Relaxed structures: Ti3Mo2Cu

In Ti3Mo2Cu, every Cu atom was replaced by Co, Ni, Rh or Pt. Each began in the structure of Ti3Mo2Cu, and the atoms and the lattice relaxed within its symmetry.

Ti3Mo2Cu (P4/mmm), relaxed in optB88-vdW (VASP):
{"group": "P4/mmm", "cell": {"a": 3.191, "c": 9.097}, "sites": [["Cu", "1d", 0.5, 0.5, 0.5], ["Mo", "2h", 0.5, 0.5, 0.1747], ["Ti", "1a", 0, 0, 0], ["Ti", "2g", 0, 0, 0.3297]]}

Ti3Mo2Cu (P4/mmm), relaxed in optPBE-vdW (VASP):
{"group": "P4/mmm", "cell": {"a": 3.203, "c": 9.149}, "sites": [["Cu", "1d", 0.5, 0.5, 0.5], ["Mo", "2h", 0.5, 0.5, 0.1744], ["Ti", "1a", 0, 0, 0], ["Ti", "2g", 0, 0, 0.3294]]}

Ti3Mo2Rh (P4/mmm), relaxed in HSE06 (our DFT code):
{"group": "P4/mmm", "cell": {"a": 3.11, "c": 9.401}, "sites": [["Mo", "2h", 0.5, 0.5, 0.1672], ["Rh", "1d", 0.5, 0.5, 0.5], ["Ti", "1a", 0, 0, 0], ["Ti", "2g", 0, 0, 0.3321]]}

Ti3Mo2Pt (P4/mmm), relaxed in optB88-vdW (VASP):
{"group": "P4/mmm", "cell": {"a": 3.185, "c": 9.326}, "sites": [["Mo", "2h", 0.5, 0.5, 0.1683], ["Pt", "1d", 0.5, 0.5, 0.5], ["Ti", "1a", 0, 0, 0], ["Ti", "2g", 0, 0, 0.3294]]}

Ti3Mo2Pt (P4/mmm), relaxed in optPBE-vdW (VASP):
{"group": "P4/mmm", "cell": {"a": 3.196, "c": 9.362}, "sites": [["Mo", "2h", 0.5, 0.5, 0.1683], ["Pt", "1d", 0.5, 0.5, 0.5], ["Ti", "1a", 0, 0, 0], ["Ti", "2g", 0, 0, 0.3293]]}

Ti3Mo2Pt (P4/mmm), relaxed in HSE06 (our DFT code):
{"group": "P4/mmm", "cell": {"a": 3.162, "c": 9.306}, "sites": [["Mo", "2h", 0.5, 0.5, 0.169], ["Pt", "1d", 0.5, 0.5, 0.5], ["Ti", "1a", 0, 0, 0], ["Ti", "2g", 0, 0, 0.3281]]}
